Crystal record: BaYIn2 (P4/mmm)

The starting structure is a calculated one from the Alexandria database (agm003191543).

Method
We optimised the atoms and lattice with plane-wave r2SCAN in our DFT code, keeping the symmetry. We then ran the hybrid HSE06 (our DFT code) on the result. For comparison we relaxed it with PBEsol (our DFT code) and the machine-learned potential PET-OMat-S.

Computing times, on virtual CPUs of a shared AMD EPYC server
Method | k-points | One run
r2SCAN (our DFT code) | 9×9×4 | 27 s on 1 CPU
r2SCAN (VASP) | 9×9×4 | not given
PBEsol (our DFT code) | 9×9×4 | 18 s on 1 CPU
r2SCAN+SOC (our DFT code) | 9×9×4 | 51 s on 1 CPU
HSE06 (our DFT code) | 9×9×4 | 68 s on 4 CPUs
PET-OMat-S | n/a | under 1 s on 1 CPU
One run is the wall time to compute the 4-atom cell from scratch, at fixed geometry with those k-points, plus any analysis of its bands, orbitals and charges, which differs between methods.

The Fermi velocity is from interpolated bands, which at times puts it 10 to 20% too low. HSE06 tends to make a metal's bands too wide and its moments too large, so a GGA is often nearer to measurement. The density of states is a broadened average over interpolated bands, and can be 20% or more from the value at the Fermi level itself.

Structure
The crystal is tetragonal (P4/mmm). Its primitive cell in POSCAR format:
BaYIn2
1.0
3.9822 0 0
0 3.9822 0
0 0 8.0708
Y In Ba
1 2 1
Direct
0 0 0.5
0.5 0.5 0.297
0.5 0.5 0.703
0 0 0

Stability
At 0 K, PBEsol finds no imaginary vibration at the zone centre, though PET-OMat-S finds almost no stiffness against one strain.

Properties
Property | Method and value
Formation energy (eV/atom) | r2SCAN gives −0.591, PBEsol gives −0.499, PET-OMat-S gives −0.443
Volume per atom (Å³) | r2SCAN gives 32.00, PBEsol gives 30.44, PET-OMat-S gives 32.33
Bulk modulus (GPa) | PBEsol gives 41
Density of states at E_F (states/eV per atom) | r2SCAN gives 0.63, HSE06 gives 0.55, PBEsol gives 0.69
Shear modulus (GPa) | PBEsol gives 19
Highest phonon at Γ (cm⁻¹) | PBEsol gives 127, PET-OMat-S gives 114
Mean Fermi velocity (10⁵ m/s) | r2SCAN gives 4.9, HSE06 gives 5.7, PBEsol gives 4.2

It has no band gap in r2SCAN, and the states at the Fermi level are mainly In p and Y d. It has none in HSE06 either.